Relaxed structures: SnGe2Si3N8

In SnGe2Si3N8, every Sn atom was replaced by Hf or Pb. Each began in the structure of SnGe2Si3N8, and the atoms and the lattice relaxed within its symmetry.

SnGe2Si3N8 (R-3m), relaxed in PBEsol (VASP):
{"group": "R-3m", "cell": {"a": 5.713, "c": 14.302}, "sites": [["Ge", "6c", 0, 0, 0.3797], ["N", "6c", 0, 0, 0.2407], ["N", "18h", 0.0171, 0.5085, 0.7625], ["Si", "9d", 0, 0.5, 0.5], ["Sn", "3a", 0, 0, 0]]}

SnGe2Si3N8 (R-3m), relaxed in LDA (our DFT code):
{"group": "R-3m", "cell": {"a": 5.671, "c": 14.198}, "sites": [["Ge", "6c", 0, 0, 0.3796], ["N", "6c", 0, 0, 0.2408], ["N", "18h", 0.0171, 0.5085, 0.7626], ["Si", "9d", 0, 0.5, 0.5], ["Sn", "3a", 0, 0, 0]]}

SnGe2Si3N8 (R-3m), relaxed in vdW-DF3-opt1 (Quantum ESPRESSO):
{"group": "R-3m", "cell": {"a": 5.721, "c": 14.316}, "sites": [["Ge", "6c", 0, 0, 0.3794], ["N", "6c", 0, 0, 0.2408], ["N", "18h", 0.0165, 0.5082, 0.7621], ["Si", "9d", 0, 0.5, 0.5], ["Sn", "3a", 0, 0, 0]]}

HfGe2Si3N8 (R-3m), relaxed in LDA (our DFT code):
{"group": "R-3m", "cell": {"a": 5.69, "c": 14.203}, "sites": [["Ge", "6c", 0, 0, 0.3804], ["Hf", "3a", 0, 0, 0], ["N", "6c", 0, 0, 0.2389], ["N", "18h", 0.0143, 0.5071, 0.7623], ["Si", "9d", 0, 0.5, 0.5]]}

PbGe2Si3N8 (R-3m), relaxed in PBEsol (VASP):
{"group": "R-3m", "cell": {"a": 5.753, "c": 14.59}, "sites": [["Ge", "6c", 0, 0, 0.382], ["N", "6c", 0, 0, 0.2411], ["N", "18h", 0.0133, 0.5067, 0.7659], ["Pb", "3a", 0, 0, 0], ["Si", "9d", 0, 0.5, 0.5]]}

PbGe2Si3N8 (R-3m), relaxed in LDA (our DFT code):
{"group": "R-3m", "cell": {"a": 5.71, "c": 14.484}, "sites": [["Ge", "6c", 0, 0, 0.3819], ["N", "6c", 0, 0, 0.2415], ["N", "18h", 0.0132, 0.5066, 0.766], ["Pb", "3a", 0, 0, 0], ["Si", "9d", 0, 0.5, 0.5]]}

PbGe2Si3N8 (R-3m), relaxed in vdW-DF3-opt1 (Quantum ESPRESSO):
{"group": "R-3m", "cell": {"a": 5.761, "c": 14.601}, "sites": [["Ge", "6c", 0, 0, 0.3817], ["N", "6c", 0, 0, 0.2411], ["N", "18h", 0.0126, 0.5063, 0.7655], ["Pb", "3a", 0, 0, 0], ["Si", "9d", 0, 0.5, 0.5]]}
